Hexagonal BaAlGaO3H2 from first principles

BaAlGaO3H2 was modelled from BaAlBO3F2 (P-62c) by replacing B by Ga, then replacing F by H.

The geometry is from PBEsol (VASP, 520 eV cutoff) under symmetry constraints. Single-point runs followed with the hybrid PBE0@PBE (GPAW). Values from the machine-learned potential SevenNet-0 follow a separate relaxation.

Computing times, on virtual CPUs of a shared server
Method | k-points | One run
PBEsol (VASP) | 6×6×3 | not given
PBE0@PBE (GPAW) | 3×3×2 | 1.9 min on 4 CPUs
SevenNet-0 | n/a | under 1 s on 1 CPU
One run is the wall time to compute the 16-atom cell from scratch, at fixed geometry with those k-points, plus any analysis of its bands, orbitals and charges, which differs between methods.

A machine-learned potential finds that this structure, once disturbed, distorts and gains at least 60 meV per atom. In PBEsol, the valence edge lies off the points of symmetry and was only roughly located, which at times puts the hole mass 10% or more off.

The crystal is hexagonal, P-62c (No. 190), with a = 5.525 Å, c = 7.696 Å. Its sites are Ga 2c (1/3, 2/3, 1/4); O 6h (0.3489, 0.3331, 1/4); H 4f (1/3, 2/3, 0.012); Al 2d (2/3, 1/3, 1/4); Ba 2a (0, 0, 0). Ba has 6 O at 2.69 Å; Al has 2 H at 2.01 and 3 O at 1.75 Å; Ga has 2 H at 1.84 and 3 O at 1.89 Å.

At 0 K, SevenNet-0 finds it unstable, with imaginary vibration at the zone centre (down to 301i cm⁻¹).

Property | Method and value
Band gap (eV) | PBEsol gives 2.71, PBE0@PBE gives 4.85
Formation energy (eV/atom) | PBEsol gives −1.800, SevenNet-0 gives −1.701
Volume per atom (Å³) | PBEsol gives 12.72, SevenNet-0 gives 13.37
Bulk modulus (GPa) | SevenNet-0 gives 77
Harmonic-mean electron mass (m_e) | PBEsol gives 1.149
Harmonic-mean hole mass (m_e) | PBEsol gives 1.13

In PBEsol the gap is nearly direct; the valence edge is mainly O p and H s; the conduction edge is mainly Ga s and O p.